Relaxed structures: Ta3Cu2Al3

Films of Ta3Cu2Al3 with (11-20) faces were cut to different thicknesses. Each has the bulk's composition, and bare surfaces. The in-plane lattice was held at the bulk's, and all atoms relaxed.

Ta3Cu2Al3 (P3m1), relaxed in PBEsol:
{"group": "P3m1", "cell": {"a": 4.355, "c": 7.894}, "sites": [["Al", "1a", 0, 0, 0.3184], ["Al", "1b", "1/3", "2/3", 0.9075], ["Al", "1c", "2/3", "1/3", 0.0897], ["Cu", "1b", "1/3", "2/3", 0.219], ["Cu", "1c", "2/3", "1/3", 0.7823], ["Ta", "1a", 0, 0, 0.6878], ["Ta", "1b", "1/3", "2/3", 0.559], ["Ta", "1c", "2/3", "1/3", 0.4364]]}

The (11-20) surface of Ta3Cu2Al3 (P3m1), 4.4 Å film, relaxed in r2SCAN:
16
Lattice="7.9318 0 0 0 7.5756 0 0 0 15.1778" pbc="T T F"
Ta 3.518 1.293 6.358
Al 5.436 3.656 6.389
Cu 1.687 6.432 6.511
Al 0.735 1.284 6.624
Ta 4.362 6.215 6.594
Cu 6.174 1.105 6.697
Ta 2.653 3.935 6.664
Al 7.163 6.384 6.709
Ta 2.653 0.147 8.514
Al 7.163 2.596 8.469
Cu 6.174 4.893 8.481
Ta 4.362 2.427 8.584
Al 0.735 5.071 8.554
Cu 1.687 2.644 8.666
Ta 3.518 5.081 8.819
Al 5.436 7.443 8.788

The (11-20) surface of Ta3Cu2Al3 (P3m1), 4.4 Å film, relaxed in PBEsol:
16
Lattice="7.8945 0 0 0 7.5429 0 0 0 15.1778" pbc="T T F"
Ta 3.493 1.291 6.36
Al 5.43 3.636 6.368
Cu 1.682 6.41 6.494
Al 0.722 1.29 6.622
Ta 4.344 6.196 6.615
Cu 6.133 1.092 6.697
Ta 2.644 3.918 6.678
Al 7.129 6.338 6.673
Ta 2.644 0.147 8.5
Al 7.129 2.566 8.505
Cu 6.133 4.863 8.481
Ta 4.344 2.425 8.562
Al 0.722 5.062 8.555
Cu 1.682 2.639 8.684
Ta 3.493 5.063 8.818
Al 5.43 7.407 8.81

The (11-20) surface of Ta3Cu2Al3 (P3m1), 6.5 Å film, relaxed in r2SCAN:
24
Lattice="7.9318 0 0 0 7.5756 0 0 0 17.3555" pbc="T T F"
Ta 3.506 1.3 6.419
Ta 4.384 6.271 6.368
Al 5.343 3.736 6.469
Ta 2.575 3.84 6.477
Al 0.784 1.285 6.576
Cu 1.729 6.374 6.628
Al 7.162 6.36 6.682
Cu 6.186 1.173 6.801
Ta 2.53 0.11 8.678
Ta 4.47 2.442 8.678
Al 7.263 2.568 8.678
Cu 1.768 2.658 8.678
Cu 6.2 4.931 8.678
Al 0.754 5.077 8.678
Ta 3.543 5.084 8.678
Al 5.316 7.357 8.678
Cu 6.186 1.173 10.554
Cu 1.729 6.374 10.728
Al 7.162 6.36 10.673
Al 0.784 1.285 10.78
Ta 3.506 1.3 10.937
Al 5.343 3.736 10.886
Ta 2.575 3.84 10.878
Ta 4.384 6.271 10.988

The (11-20) surface of Ta3Cu2Al3 (P3m1), 6.5 Å film, relaxed in PBEsol:
24
Lattice="7.8945 0 0 0 7.5429 0 0 0 17.3555" pbc="T T F"
Ta 3.481 1.298 6.448
Ta 4.353 6.248 6.385
Al 5.349 3.716 6.461
Ta 2.585 3.826 6.488
Al 0.767 1.289 6.588
Cu 1.718 6.346 6.625
Al 7.126 6.319 6.68
Cu 6.146 1.164 6.794
Ta 2.514 0.105 8.678
Ta 4.451 2.446 8.678
Cu 1.766 2.648 8.678
Al 7.226 2.555 8.678
Cu 6.162 4.905 8.678
Al 0.747 5.051 8.678
Ta 3.519 5.065 8.678
Al 5.3 7.33 8.678
Cu 6.146 1.164 10.562
Cu 1.718 6.346 10.73
Al 7.126 6.319 10.675
Al 0.767 1.289 10.768
Ta 3.481 1.298 10.908
Al 5.349 3.716 10.894
Ta 2.585 3.826 10.868
Ta 4.353 6.248 10.971

The (11-20) surface of Ta3Cu2Al3 (P3m1), 8.7 Å film, relaxed in r2SCAN:
32
Lattice="7.9318 0 0 0 7.5756 0 0 0 19.5333" pbc="T T F"
Ta 3.425 1.328 6.321
Al 5.395 3.843 6.436
Ta 2.591 3.868 6.496
Ta 4.413 6.36 6.471
Al 0.723 1.318 6.594
Cu 1.715 6.349 6.568
Al 7.192 6.324 6.693
Cu 6.162 1.099 6.777
Ta 4.452 2.418 8.488
Ta 2.524 0.069 8.561
Al 7.23 2.543 8.694
Cu 1.752 2.605 8.738
Al 0.764 5.044 8.689
Ta 3.539 5.055 8.68
Cu 6.221 4.975 8.756
Al 5.357 7.406 8.806
Al 5.357 3.618 10.727
Cu 6.221 1.188 10.777
Al 0.764 1.257 10.844
Al 7.23 6.331 10.84
Cu 1.752 6.393 10.795
Ta 3.539 1.268 10.853
Ta 2.524 3.857 10.972
Ta 4.452 6.206 11.046
Al 7.192 2.536 12.84
Cu 6.162 4.887 12.756
Al 0.723 5.106 12.939
Ta 2.591 0.08 13.037
Cu 1.715 2.561 12.966
Al 5.395 0.055 13.097
Ta 4.413 2.573 13.062
Ta 3.425 5.115 13.212

The (11-20) surface of Ta3Cu2Al3 (P3m1), 8.7 Å film, relaxed in PBEsol:
32
Lattice="7.8945 0 0 0 7.5429 0 0 0 19.5333" pbc="T T F"
Ta 3.425 1.3 6.364
Al 5.419 3.799 6.435
Ta 2.605 3.841 6.522
Ta 4.384 6.309 6.485
Al 0.717 1.329 6.605
Cu 1.712 6.316 6.563
Al 7.155 6.303 6.701
Cu 6.127 1.108 6.778
Ta 4.422 2.434 8.507
Ta 2.498 0.066 8.563
Al 7.188 2.532 8.717
Cu 1.741 2.595 8.746
Al 0.75 5.018 8.687
Ta 3.51 5.04 8.694
Cu 6.174 4.959 8.759
Al 5.33 7.394 8.789
Al 5.33 3.622 10.745
Al 0.75 1.247 10.847
Cu 6.174 1.187 10.774
Ta 3.51 1.268 10.84
Al 7.188 6.303 10.816
Cu 1.741 6.367 10.787
Ta 2.498 3.838 10.97
Ta 4.422 6.206 11.026
Al 7.155 2.531 12.833
Cu 6.127 4.88 12.756
Al 0.717 5.101 12.929
Ta 2.605 0.069 13.011
Cu 1.712 2.545 12.971
Ta 4.384 2.537 13.049
Al 5.419 0.027 13.099
Ta 3.425 5.072 13.169

The (11-20) surface of Ta3Cu2Al3 (P3m1), 10.9 Å film, relaxed in r2SCAN:
40
Lattice="7.9318 0 0 0 7.5756 0 0 0 21.7111" pbc="T T F"
Ta 3.476 1.312 6.4
Al 5.393 3.789 6.433
Ta 4.383 6.305 6.406
Ta 2.593 3.851 6.454
Al 0.755 1.295 6.565
Cu 1.707 6.345 6.572
Al 7.172 6.352 6.679
Cu 6.188 1.172 6.753
Ta 2.51 0.044 8.608
Ta 4.464 2.479 8.582
Ta 3.527 5.062 8.63
Al 7.231 2.546 8.693
Cu 1.74 2.589 8.677
Al 0.743 5.046 8.66
Al 5.38 7.479 8.682
Cu 6.206 4.988 8.771
Cu 6.208 1.221 10.856
Al 0.761 1.283 10.856
Ta 3.51 1.272 10.856
Al 5.315 3.697 10.856
Ta 2.484 3.814 10.856
Cu 1.736 6.347 10.856
Ta 4.461 6.271 10.856
Al 7.223 6.301 10.856
Cu 6.206 4.988 12.94
Al 7.231 2.546 13.018
Cu 1.74 2.589 13.034
Al 5.38 7.479 13.03
Ta 2.51 0.044 13.103
Ta 4.464 2.479 13.129
Al 0.743 5.046 13.051
Ta 3.527 5.062 13.082
Cu 6.188 1.172 14.958
Al 7.172 6.352 15.032
Al 0.755 1.295 15.146
Cu 1.707 6.345 15.139
Ta 3.476 1.312 15.311
Al 5.393 3.789 15.278
Ta 2.593 3.851 15.257
Ta 4.383 6.305 15.305

The (11-20) surface of Ta3Cu2Al3 (P3m1), 10.9 Å film, relaxed in PBEsol:
40
Lattice="7.8945 0 0 0 7.5429 0 0 0 21.7111" pbc="T T F"
Ta 3.454 1.307 6.426
Al 5.394 3.765 6.44
Ta 4.357 6.283 6.438
Ta 2.595 3.836 6.478
Al 0.739 1.298 6.589
Cu 1.702 6.325 6.575
Al 7.136 6.317 6.689
Cu 6.145 1.171 6.76
Ta 2.502 0.041 8.616
Ta 4.436 2.47 8.59
Ta 3.506 5.039 8.646
Al 7.192 2.536 8.722
Cu 1.735 2.577 8.682
Al 0.738 5.023 8.671
Al 5.378 7.448 8.697
Cu 6.168 4.964 8.782
Cu 6.168 1.214 10.856
Al 0.755 1.272 10.856
Ta 3.492 1.267 10.856
Al 5.298 3.682 10.856
Ta 2.47 3.791 10.856
Ta 4.432 6.246 10.856
Cu 1.735 6.321 10.856
Al 7.188 6.268 10.856
Cu 6.168 4.964 12.93
Al 7.192 2.536 12.989
Cu 1.735 2.577 13.029
Al 0.738 5.023 13.04
Al 5.378 7.448 13.014
Ta 2.502 0.041 13.096
Ta 4.436 2.47 13.121
Ta 3.506 5.039 13.065
Cu 6.145 1.171 14.951
Al 7.136 6.317 15.022
Al 0.739 1.298 15.122
Cu 1.702 6.325 15.136
Ta 2.595 3.836 15.233
Ta 3.454 1.307 15.286
Al 5.394 3.765 15.271
Ta 4.357 6.283 15.273
